Relaxed structures: TiSiC2

In TiSiC2, one Ti atom in 9 (site 2 of 3) was replaced by V, Nb or In. All runs used one cell of 36 atoms, in which the atoms and the lattice relaxed.

V substituting for Ti (site 2 of 3) in TiSiC2 (P3m1), 1 in 9, spin-polarized, relaxed in PBEsol (VASP):
{"group": "P31m", "cell": {"a": 5.48, "c": 15.877}, "sites": [["C", "1a", 0, 0, 0.4696], ["C", "1a", 0, 0, 0.7859], ["C", "2b", "1/3", "2/3", 0.4725], ["C", "2b", "1/3", "2/3", 0.7857], ["C", "3c", 0, 0.3325, 0.6285], ["C", "3c", 0, 0.3345, 0.1206], ["C", "3c", 0, 0.6667, 0.9432], ["C", "3c", 0, 0.6816, 0.2999], ["Si", "1a", 0, 0, 0.6667], ["Si", "2b", "1/3", "2/3", 0.6662], ["Si", "3c", 0, 0.3338, 0.508], ["Si", "3c", 0, 0.6666, 0.8247], ["Ti", "2b", "1/3", "2/3", 0.3432], ["Ti", "3c", 0, 0.3335, 0.9933], ["Ti", "3c", 0, 0.6684, 0.1688], ["V", "1a", 0, 0, 0.3427]]}

Nb substituting for Ti (site 2 of 3) in TiSiC2 (P3m1), 1 in 9, spin-polarized, relaxed in PBEsol (VASP):
{"group": "P31m", "cell": {"a": 5.502, "c": 15.976}, "sites": [["C", "1a", 0, 0, 0.4756], ["C", "1a", 0, 0, 0.7864], ["C", "2b", "1/3", "2/3", 0.4738], ["C", "2b", "1/3", "2/3", 0.7866], ["C", "3c", 0, 0.3333, 0.943], ["C", "3c", 0, 0.335, 0.296], ["C", "3c", 0, 0.6665, 0.6304], ["C", "3c", 0, 0.6677, 0.1186], ["Nb", "1a", 0, 0, 0.3433], ["Si", "1a", 0, 0, 0.6678], ["Si", "2b", "1/3", "2/3", 0.6679], ["Si", "3c", 0, 0.3333, 0.8251], ["Si", "3c", 0, 0.6639, 0.5107], ["Ti", "2b", "1/3", "2/3", 0.3431], ["Ti", "3c", 0, 0.3347, 0.166], ["Ti", "3c", 0, 0.6668, 0.9921]]}

In substituting for Ti (site 2 of 3) in TiSiC2 (P3m1), 1 in 9, spin-polarized, relaxed in PBEsol (VASP):
{"group": "P31m", "cell": {"a": 5.501, "c": 16.095}, "sites": [["C", "1a", 0, 0, 0.4828], ["C", "1a", 0, 0, 0.7871], ["C", "2b", "1/3", "2/3", 0.4758], ["C", "2b", "1/3", "2/3", 0.7874], ["C", "3c", 0, 0.3321, 0.1165], ["C", "3c", 0, 0.3345, 0.6325], ["C", "3c", 0, 0.6394, 0.2891], ["C", "3c", 0, 0.6668, 0.9426], ["In", "1a", 0, 0, 0.3463], ["Si", "1a", 0, 0, 0.6689], ["Si", "2b", "1/3", "2/3", 0.6694], ["Si", "3c", 0, 0.3366, 0.5129], ["Si", "3c", 0, 0.6669, 0.8257], ["Ti", "2b", "1/3", "2/3", 0.3418], ["Ti", "3c", 0, 0.333, 0.9918], ["Ti", "3c", 0, 0.6618, 0.1648]]}
